Computed properties of TaSn4S6Se4 (P3m1)

The starting structure is that of SnS2 (P-3m1), with 2/5 of the S replaced by Se and 1/5 of the Sn replaced by Ta in one ordered arrangement.

We optimised the atoms and lattice with plane-wave r2SCAN+rVV10 in VASP, keeping the symmetry. We then ran the hybrid HSE06 (VASP) on the result. For comparison we relaxed it with rev-vdW-DF2 (VASP).

Computing times, on virtual CPUs of a shared Intel Xeon server
Method | k-points | One run
r2SCAN+rVV10 (VASP) | 11×11×1 | 2.9 min on 16 CPUs
rev-vdW-DF2 (VASP) | 11×11×1 | 3.3 min on 16 CPUs
LAK (VASP) | 11×11×1 | 24 min on 2 CPUs
HSE06 (VASP) | 10×10×1 | 34 min on 16 CPUs
One run is the wall time to compute the 15-atom cell from scratch, at fixed geometry with those k-points, plus any analysis of its bands, orbitals and charges, which differs between methods. HSE06 (VASP) takes its exact exchange from every second k-point along each axis.

The formation energy's elemental references include the S8 molecule. HSE06 tends to make a metal's bands too wide and its moments too large, so a GGA is often nearer to measurement. The density of states is a broadened average over interpolated bands, and can be 20% or more from the value at the Fermi level itself.

Property | Method and value
Formation energy (eV/atom) | r2SCAN+rVV10 gives −0.603, rev-vdW-DF2 gives −0.519
Volume per atom (Å³) | r2SCAN+rVV10 gives 23.59, rev-vdW-DF2 gives 23.49
Density of states within 0.4 eV of E_F (states/eV per atom) | r2SCAN+rVV10 gives 0.17, HSE06 gives 0.12, rev-vdW-DF2 gives 0.20

It has no band gap in r2SCAN+rVV10, and the states at the Fermi level are mainly Ta d. It has none in HSE06 either.

The crystal is trigonal (P3m1). Its primitive cell in POSCAR format:
TaSn4S6Se4
1.0
3.6689 0 0
-1.8344 3.1773 0
0 0 30.3597
S Se Sn Ta
6 4 4 1
Direct
0.3333 0.6667 0.0506
0.6667 0.3333 0.1497
0.3333 0.6667 0.2461
0.6667 0.3333 0.5545
0.6667 0.3333 0.7496
0.3333 0.6667 0.8461
0.6667 0.3333 0.3483
0.3333 0.6667 0.4556
0.3333 0.6667 0.6514
0.6667 0.3333 0.9487
0 0 0.0022
0 0 0.1979
0 0 0.4019
0 0 0.7979
0 0 0.5995